Relaxed structures: Ge5Si

In strained Ge5Si, one Si atom in 4 was replaced by P or In. All runs used one cell of 24 atoms, in which the atoms and the lattice normal to the strained plane relaxed.

P substituting for Si in Ge5Si (Cm), under +1.5% of biaxial strain in the (11-20) plane ({110} on the underlying cubic axes), 1 in 4, relaxed in PBE (GPAW):
24
Lattice="0 0 8.0728 0 -7.1038 -4.0364 10.034 0 -4.0364" pbc="T T T"
Ge 0.048 -7.098 -4.036
Ge 6.689 -4.724 -4.036
Ge 9.212 -4.739 -4.036
Ge 3.304 -5.904 -1.998
Ge 5.837 -5.931 -2.031
Ge 0.038 -3.551 -2.014
Si 2.485 -3.546 -2.033
Ge 6.702 -1.176 -2.029
Ge 9.234 -1.194 -2.012
Ge 0.035 -7.093 0
Ge 6.669 -4.739 0
Ge 9.22 -4.733 0
Ge 3.32 -2.397 0
Ge 5.857 -2.359 0
P 2.501 -0.009 0
Ge 3.304 -5.904 1.998
Ge 5.837 -5.931 2.031
Ge 0.038 -3.551 2.014
Si 2.485 -3.546 2.033
Ge 6.702 -1.176 2.029
Ge 9.234 -1.194 2.012
Ge 3.307 -2.361 4.036
Ge 5.835 -2.37 4.036
Si 2.48 -0.02 4.036

In substituting for Si in Ge5Si (Cm), under +1.5% of biaxial strain in the (11-20) plane ({110} on the underlying cubic axes), 1 in 4, relaxed in PBE (GPAW):
24
Lattice="0 0 8.1273 0 -7.1038 -4.0637 10.034 0 -4.0637" pbc="T T T"
Ge 6.694 -4.729 -4.064
Ge 9.215 -4.738 -4.064
Ge 5.862 -5.897 -2
Si 2.511 -3.56 -2.025
Ge 0.053 -3.55 -2.027
Ge 6.657 -1.191 -2.011
Ge 9.162 -1.196 -2.014
Ge 3.371 -5.862 -1.942
Ge 0.046 -7.101 0
Si 2.517 -7.085 0
Ge 6.768 -4.708 0
Ge 9.235 -4.73 0
Ge 3.335 -2.491 0
Ge 5.802 -2.399 0
In 2.495 -0.002 0
Ge 3.371 -5.862 1.942
Ge 5.862 -5.897 2
Si 2.511 -3.56 2.025
Ge 0.053 -3.55 2.027
Ge 6.657 -1.191 2.011
Ge 9.162 -1.196 2.014
Ge 3.306 -2.362 4.064
Ge 5.828 -2.366 4.064
Ge 9.935 -0.026 4.064
